Relaxed structures: InAlP2

In InAlP2, every P atom was replaced by N, As or Sb. Each began in the structure of InAlP2, and the atoms and the lattice relaxed within its symmetry.

InAlP2 (P3m1), relaxed in PBEsol (VASP):
{"group": "P3m1", "cell": {"a": 4.001, "c": 13.172}, "sites": [["Al", "1a", 0, 0, 0.9926], ["Al", "1b", "1/3", "2/3", 0.7568], ["In", "1a", 0, 0, 0.5083], ["In", "1b", "1/3", "2/3", 0.2442], ["P", "1a", 0, 0, 0.1722], ["P", "1a", 0, 0, 0.7019], ["P", "1b", "1/3", "2/3", 0.4364], ["P", "1b", "1/3", "2/3", 0.9376]]}

InAlP2 (P3m1), relaxed in r2SCAN (VASP):
{"group": "P3m1", "cell": {"a": 4.009, "c": 13.224}, "sites": [["Al", "1a", 0, 0, 0.9929], ["Al", "1b", "1/3", "2/3", 0.7573], ["In", "1a", 0, 0, 0.5084], ["In", "1b", "1/3", "2/3", 0.244], ["P", "1a", 0, 0, 0.1717], ["P", "1a", 0, 0, 0.7021], ["P", "1b", "1/3", "2/3", 0.4363], ["P", "1b", "1/3", "2/3", 0.9374]]}

InAlP2 (P3m1), relaxed in LDA (CP2K):
{"group": "P3m1", "cell": {"a": 3.972, "c": 13.101}, "sites": [["Al", "1a", 0, 0, 0.9927], ["Al", "1b", "1/3", "2/3", 0.7569], ["In", "1a", 0, 0, 0.5085], ["In", "1b", "1/3", "2/3", 0.2444], ["P", "1a", 0, 0, 0.1719], ["P", "1a", 0, 0, 0.7019], ["P", "1b", "1/3", "2/3", 0.4363], ["P", "1b", "1/3", "2/3", 0.9374]]}

InAlAs2 (P3m1), relaxed in PBEsol (VASP):
{"group": "P3m1", "cell": {"a": 4.149, "c": 13.67}, "sites": [["Al", "1a", 0, 0, 0.993], ["Al", "1b", "1/3", "2/3", 0.7564], ["As", "1a", 0, 0, 0.1729], ["As", "1a", 0, 0, 0.7012], ["As", "1b", "1/3", "2/3", 0.4365], ["As", "1b", "1/3", "2/3", 0.9375], ["In", "1a", 0, 0, 0.508], ["In", "1b", "1/3", "2/3", 0.2446]]}

InAlAs2 (P3m1), relaxed in LDA (CP2K):
{"group": "P3m1", "cell": {"a": 4.116, "c": 13.572}, "sites": [["Al", "1a", 0, 0, 0.9929], ["Al", "1b", "1/3", "2/3", 0.7564], ["As", "1a", 0, 0, 0.1726], ["As", "1a", 0, 0, 0.7015], ["As", "1b", "1/3", "2/3", 0.4365], ["As", "1b", "1/3", "2/3", 0.9373], ["In", "1a", 0, 0, 0.5082], ["In", "1b", "1/3", "2/3", 0.2446]]}

InAlSb2 (P3m1), relaxed in PBEsol (VASP):
{"group": "P3m1", "cell": {"a": 4.471, "c": 14.732}, "sites": [["Al", "1a", 0, 0, 0.9944], ["Al", "1b", "1/3", "2/3", 0.7548], ["In", "1a", 0, 0, 0.5065], ["In", "1b", "1/3", "2/3", 0.246], ["Sb", "1a", 0, 0, 0.1759], ["Sb", "1a", 0, 0, 0.6982], ["Sb", "1b", "1/3", "2/3", 0.4368], ["Sb", "1b", "1/3", "2/3", 0.9373]]}

InAlSb2 (P3m1), relaxed in LDA (CP2K):
{"group": "P3m1", "cell": {"a": 4.426, "c": 14.605}, "sites": [["Al", "1a", 0, 0, 0.9945], ["Al", "1b", "1/3", "2/3", 0.755], ["In", "1a", 0, 0, 0.5066], ["In", "1b", "1/3", "2/3", 0.246], ["Sb", "1a", 0, 0, 0.1755], ["Sb", "1a", 0, 0, 0.6984], ["Sb", "1b", "1/3", "2/3", 0.4367], ["Sb", "1b", "1/3", "2/3", 0.9372]]}

InAlAs2 (P3m1), held on the lattice of InAlP2, relaxed in PBEsol (VASP):
{"group": "P3m1", "cell": {"a": 4.001, "c": 13.172}, "sites": [["Al", "1a", 0, 0, 0.9913], ["Al", "1b", "1/3", "2/3", 0.756], ["As", "1a", 0, 0, 0.1714], ["As", "1a", 0, 0, 0.7025], ["As", "1b", "1/3", "2/3", 0.4364], ["As", "1b", "1/3", "2/3", 0.9375], ["In", "1a", 0, 0, 0.5098], ["In", "1b", "1/3", "2/3", 0.2451]]}

InAlAs2 (P3m1), held on the lattice of InAlP2, relaxed in LDA (CP2K):
{"group": "P3m1", "cell": {"a": 3.972, "c": 13.101}, "sites": [["Al", "1a", 0, 0, 0.9912], ["Al", "1b", "1/3", "2/3", 0.7562], ["As", "1a", 0, 0, 0.1707], ["As", "1a", 0, 0, 0.7031], ["As", "1b", "1/3", "2/3", 0.4363], ["As", "1b", "1/3", "2/3", 0.9373], ["In", "1a", 0, 0, 0.5101], ["In", "1b", "1/3", "2/3", 0.245]]}
